Relaxed structures: EuCo2P2

In EuCo2P2, one Co atom in 10 was replaced by Ni or Ru. All runs used one cell of 25 atoms, in which the atoms and the lattice relaxed.

Ni substituting for Co in EuCo2P2 (I4/mmm), 1 in 10, spin-polarized, relaxed in PBEsol:
{"group": "I-4", "cell": {"a": 8.515, "c": 9.652}, "sites": [["Co", "2c", 0, 0.5, 0.25], ["Co", "8g", 0.0996, 0.7988, 0.75], ["Co", "8g", 0.0997, 0.8, 0.25], ["Eu", "2a", 0, 0, 0], ["Eu", "8g", 0.0995, 0.3, 0.5], ["Ni", "2d", 0, 0.5, 0.75], ["P", "4e", 0, 0, 0.3671], ["P", "8g", 0.1004, 0.2999, 0.1326], ["P", "8g", 0.1016, 0.2971, 0.8707]]}

Ni substituting for Co in EuCo2P2 (I4/mmm), 1 in 10, spin-polarized, relaxed in r2SCAN (doubtful: it relaxed to a cell whose proportions differ from the given one's by over 8%):
{"group": "I-4", "cell": {"a": 8.467, "c": 10.764}, "sites": [["Co", "2c", 0, 0.5, 0.25], ["Co", "8g", 0.0991, 0.8, 0.2497], ["Co", "8g", 0.0996, 0.7982, 0.75], ["Eu", "2a", 0, 0, 0], ["Eu", "8g", 0.0995, 0.3001, 0.5001], ["Ni", "2d", 0, 0.5, 0.75], ["P", "4e", 0, 0, 0.3528], ["P", "8g", 0.1008, 0.3001, 0.1473], ["P", "8g", 0.1016, 0.2965, 0.8564]]}

Ru substituting for Co in EuCo2P2 (I4/mmm), 1 in 10, spin-polarized, relaxed in PBEsol:
{"group": "I-4", "cell": {"a": 8.535, "c": 9.751}, "sites": [["Co", "2c", 0, 0.5, 0.25], ["Co", "8g", 0.0967, 0.7998, 0.2505], ["Co", "8g", 0.1009, 0.8003, 0.7496], ["Eu", "2a", 0, 0, 0], ["Eu", "8g", 0.0999, 0.2994, 0.499], ["P", "4e", 0, 0, 0.3675], ["P", "8g", 0.1011, 0.3008, 0.1337], ["P", "8g", 0.1029, 0.2924, 0.869], ["Ru", "2d", 0, 0.5, 0.75]]}

Ru substituting for Co in EuCo2P2 (I4/mmm), 1 in 10, spin-polarized, relaxed in r2SCAN (doubtful: it relaxed to a cell whose proportions differ from the given one's by over 8%):
{"group": "I-4", "cell": {"a": 8.457, "c": 10.974}, "sites": [["Co", "2c", 0, 0.5, 0.25], ["Co", "8g", 0.0957, 0.7991, 0.2516], ["Co", "8g", 0.1014, 0.8015, 0.7498], ["Eu", "2a", 0, 0, 0], ["Eu", "8g", 0.1005, 0.2996, 0.499], ["P", "4e", 0, 0, 0.3537], ["P", "8g", 0.1007, 0.3013, 0.1473], ["P", "8g", 0.1034, 0.2912, 0.8536], ["Ru", "2d", 0, 0.5, 0.75]]}
